Cs2Mn4O9 (I-42d)

The starting structure is that of Cs2V4O9 (I-42d), with V replaced by Mn.

VASP relaxed the atoms and the lattice in PBE+U, with PBE PAW potentials (O, Mn_pv, Cs_sv), a 520 eV cutoff, Gaussian smearing of 0.05 eV, U = 3.9 eV on Mn d and 4×4×4 k-points along the computed cell's own vectors. r2SCAN was run once at that geometry, with no U, from the same starting spins. The spins are collinear and spin–orbit coupling is left out, so no moment has an orbital part. An atom's moment is the part within a sphere round it, so the atoms' moments needn't add up to the cell's. In a test, such moments on V to Ni lay typically 0.2 to 0.4 μB from measured ordered moments. In a test, a search of spin orders like the one below ended with antiparallel spins for three in four known antiferromagnets, and with parallel ones for seven in eight ferromagnets.

Computing times, on virtual CPUs of a shared Intel Xeon server
Method | k-points | Work | Runs | Total CPU time
PBE+U (VASP) | 4×4×4 | 1 cell of 30 atoms, relaxed | 6 | 7.2 h
r2SCAN (VASP) | 4×4×4 | 1 cell of 30 atoms, fixed geometry | 1 | 2.1 h
A total includes any relaxation, mostly from another method's geometry, and further runs for band edges, spin states, other properties or references, whose cells and meshes can differ.

The PBE+U formation energy is against the pure elements, each relaxed by the same method but with no U on Mn. It includes the fitted corrections of Wang et al. (2021) that the Materials Project uses: −0.687 eV for each O and −1.668 eV for each Mn. In a test on known compounds, such values lay typically 0.05 eV per atom from measured enthalpies, and over 0.18 in one case of ten. It doesn't show whether the crystal is stable against other compounds.

The crystal is tetragonal, I-42d (No. 122), with a = 5.889 Å, c = 30.005 Å. These and the sites are of the conventional cell, and the computed one has 30 atoms.

Element | Site | Position | Spin moment in PBE+U (μB) | Spin moment in r2SCAN (μB)
O | 4a | 0, 0, 0 | −0.07 | 0.00
O | 16e | 0.2321, 0.2866, 0.3223 | 0.00 | 0.16
O | 16e | 0.1802, 0.1168, 0.2321 | −0.11 | −0.03
Mn | 16e | 0.1322, 0.7036, 0.0196 | 3.05 | 2.75
Cs | 8d | 0.2613, 1/4, 0.1250 | 0.00 | 0.00

Property | Method and value
Net spin moment of the 30-atom cell | PBE+U gives 24.00 μB, r2SCAN gives 24.00 μB
Formation energy | PBE+U gives −1.652 eV/atom
Volume | PBE+U gives 17.35 Å³ per atom

In PBE+U the state given has parallel spins, and a gap at the computed k-points. Its spins started with sizes of 5 μB on Mn. The crystal was first relaxed from a start with parallel spins, and two other patterns of signs were then tried at that geometry. The first state is the one given. The nearest other had antiparallel spins that cancel, and lay 43 meV per atom of Mn above it. An order that wasn't tried may lie lower. The relaxation kept the symmetry of the atoms and their starting spins. Any distortions of under 0.02 Å were then averaged out.